Relaxed structures: VMoIr6

One point defect at a time was put into VMoIr6: Ir vacancy (site 1 of 2); Ir vacancy (site 2 of 2); Mo-on-Ir antisite (site 2 of 2). The perfect cell has 24 atoms. Its lattice was held, and the atoms relaxed.

VMoIr6 (P-6m2), relaxed in PBEsol:
{"group": "P-6m2", "cell": {"a": 5.442, "c": 4.342}, "sites": [["Ir", "3j", 0.5002, 0.0004, 0], ["Ir", "3k", 0.3317, 0.1658, 0.5], ["Mo", "1d", "1/3", "2/3", 0.5], ["V", "1a", 0, 0, 0]]}

A neutral Ir vacancy (site 1 of 2) in VMoIr6 (P-6m2), 24-atom cell, relaxed in r2SCAN:
23
Lattice="2.7326 -4.7329 -4.3579 -5.4651 0 -4.3579 2.7326 4.7329 -4.3579" pbc="T T T"
Ir -0.02 -1.566 -10.895
Ir -1.36 0.785 -10.895
V -2.703 -4.69 -8.709
Ir -2.72 0.006 -8.73
V -0.022 -0.047 -8.722
Ir 2.745 -0.006 -8.692
Ir -1.355 2.358 -8.74
Ir 1.367 2.361 -8.72
Ir 1.357 -3.926 -6.553
Mo -2.683 -1.6 -6.578
Ir -1.386 -3.933 -6.536
Ir -0.03 -1.574 -6.542
Mo 2.777 -1.61 -6.496
Ir -1.386 0.788 -6.52
Ir 1.341 0.784 -6.536
Mo -0.002 3.157 -6.537
Ir -2.731 0.008 -4.362
V 0.004 -0.002 -4.358
Ir -1.372 2.361 -4.354
Ir 1.372 2.368 -4.354
Ir 1.367 -2.38 -4.344
Ir -0.009 -1.553 -2.179
Ir 1.348 0.813 -2.173

A neutral Ir vacancy (site 1 of 2) in VMoIr6 (P-6m2), 24-atom cell, relaxed in PBEsol:
23
Lattice="2.7211 -4.7131 -4.342 -5.4422 0 -4.342 2.7211 4.7131 -4.342" pbc="T T T"
Ir -0.019 -1.563 -10.856
Ir -1.351 0.78 -10.855
V -2.695 -4.677 -8.679
Ir 1.352 -2.362 -8.68
Ir -2.712 0.006 -8.697
V -0.018 -0.041 -8.689
Ir 2.732 -0.005 -8.662
Ir -1.35 2.35 -8.706
Mo -2.676 -1.591 -6.551
Ir -1.377 -3.916 -6.512
Ir 1.355 -3.912 -6.528
Ir -0.027 -1.569 -6.518
Mo 2.762 -1.6 -6.475
Ir -1.377 0.783 -6.498
Ir 1.337 0.781 -6.514
Mo -0.004 3.144 -6.513
Ir -1.361 -2.361 -4.346
Ir 1.36 -2.368 -4.329
Ir -2.721 0.01 -4.346
V 0.006 -0.003 -4.342
Ir 1.364 2.359 -4.338
Ir -0.008 -1.548 -2.17
Ir 1.345 0.808 -2.166

A neutral Ir vacancy (site 2 of 2) in VMoIr6 (P-6m2), 24-atom cell, relaxed in r2SCAN:
23
Lattice="2.7326 -4.7329 -4.3579 -5.4651 0 -4.3579 2.7326 4.7329 -4.3579" pbc="T T T"
Ir -0.012 -1.566 -10.917
Ir -1.356 -2.39 -8.704
Ir -2.723 -0.015 -8.714
V 0.001 0 -8.716
Ir 2.759 0.003 -8.72
Ir -1.349 2.365 -8.718
Ir -1.372 -3.94 -6.534
Mo -2.736 -1.576 -6.537
Ir -0.006 -1.575 -6.54
Mo 2.701 -1.631 -6.54
Ir -1.351 0.801 -6.536
Ir 1.35 0.793 -6.514
Ir 4.096 0.769 -6.538
Mo 0.03 3.209 -6.533
Ir 2.713 3.166 -6.518
V 2.69 -4.709 -4.376
Ir -1.341 -2.364 -4.369
Ir 1.373 -2.403 -4.36
Ir -2.698 0.012 -4.356
Ir -1.355 2.343 -4.353
Ir 1.37 2.364 -4.358
V -0.041 0.025 -4.34
Ir 1.347 0.8 -2.197

A neutral Ir vacancy (site 2 of 2) in VMoIr6 (P-6m2), 24-atom cell, relaxed in PBEsol:
23
Lattice="2.7211 -4.7131 -4.342 -5.4422 0 -4.342 2.7211 4.7131 -4.342" pbc="T T T"
Ir -0.011 -1.559 -10.876
Ir -1.352 -2.378 -8.674
Ir -2.712 -0.013 -8.683
V 0.002 -0.001 -8.684
Ir 2.745 0.005 -8.689
Ir -1.345 2.355 -8.685
Ir -1.364 -3.923 -6.51
Mo -2.725 -1.569 -6.513
Ir -0.006 -1.57 -6.516
Mo 2.691 -1.62 -6.516
Ir -1.345 0.795 -6.511
Ir 1.345 0.789 -6.492
Ir 4.081 0.767 -6.515
Mo 0.027 3.192 -6.51
Ir 2.705 3.153 -6.496
V 2.684 -4.692 -4.357
Ir -1.338 -2.353 -4.352
Ir 1.365 -2.391 -4.345
Ir -2.689 0.013 -4.339
V -0.037 0.022 -4.327
Ir -1.353 2.333 -4.337
Ir 1.363 2.355 -4.342
Ir 1.343 0.794 -2.188

A neutral Mo-on-Ir antisite (site 2 of 2) in VMoIr6 (P-6m2), 24-atom cell, relaxed in r2SCAN:
24
Lattice="2.7326 -4.7329 -4.3579 -5.4651 0 -4.3579 2.7326 4.7329 -4.3579" pbc="T T T"
Ir -0.009 -1.577 -10.894
Ir 1.351 0.79 -10.888
Ir -1.364 -2.375 -8.713
Ir 1.37 -2.364 -8.715
Ir -2.732 0.004 -8.712
V 0.003 -0.002 -8.716
Ir 2.732 -0.005 -8.716
Ir -1.37 2.364 -8.719
Mo -2.732 -1.578 -6.537
Ir -0.009 -1.565 -6.543
Mo 2.725 -1.594 -6.534
Ir -1.357 0.798 -6.525
Ir 1.361 0.796 -6.537
Ir 4.095 0.776 -6.548
Mo 0.01 3.17 -6.539
Ir 2.726 3.158 -6.528
Ir -1.358 -2.365 -4.361
Ir 1.368 -2.367 -4.358
Ir -2.732 -0.001 -4.358
V 0.004 -0.001 -4.352
Ir 1.369 2.365 -4.358
Mo -1.349 0.779 -2.179
Ir 1.36 0.793 -2.188
V 0.003 -0.003 -0.006

A neutral Mo-on-Ir antisite (site 2 of 2) in VMoIr6 (P-6m2), 24-atom cell, relaxed in PBEsol:
24
Lattice="2.7211 -4.7131 -4.342 -5.4422 0 -4.342 2.7211 4.7131 -4.342" pbc="T T T"
Ir -0.009 -1.569 -10.855
Ir 1.346 0.785 -10.85
Ir -1.358 -2.364 -8.681
Ir -2.722 0.005 -8.681
V 0.002 -0.001 -8.684
Ir 2.723 -0.004 -8.686
Ir -1.365 2.355 -8.687
V -2.715 4.708 -8.674
Mo -2.722 -1.571 -6.513
Ir -0.007 -1.558 -6.518
Mo 2.713 -1.585 -6.51
Ir -1.351 0.793 -6.503
Ir 1.355 0.793 -6.513
Ir 4.08 0.773 -6.523
Ir 2.713 3.15 -6.506
Mo 0.008 3.156 -6.516
V 0.007 -0.003 -4.352
Ir -1.353 -2.355 -4.345
Ir 1.361 -2.359 -4.344
Ir -2.718 0.001 -4.34
Ir -1.356 2.357 -4.34
Ir 1.362 2.356 -4.342
Mo -1.344 0.776 -2.171
Ir 1.35 0.789 -2.178
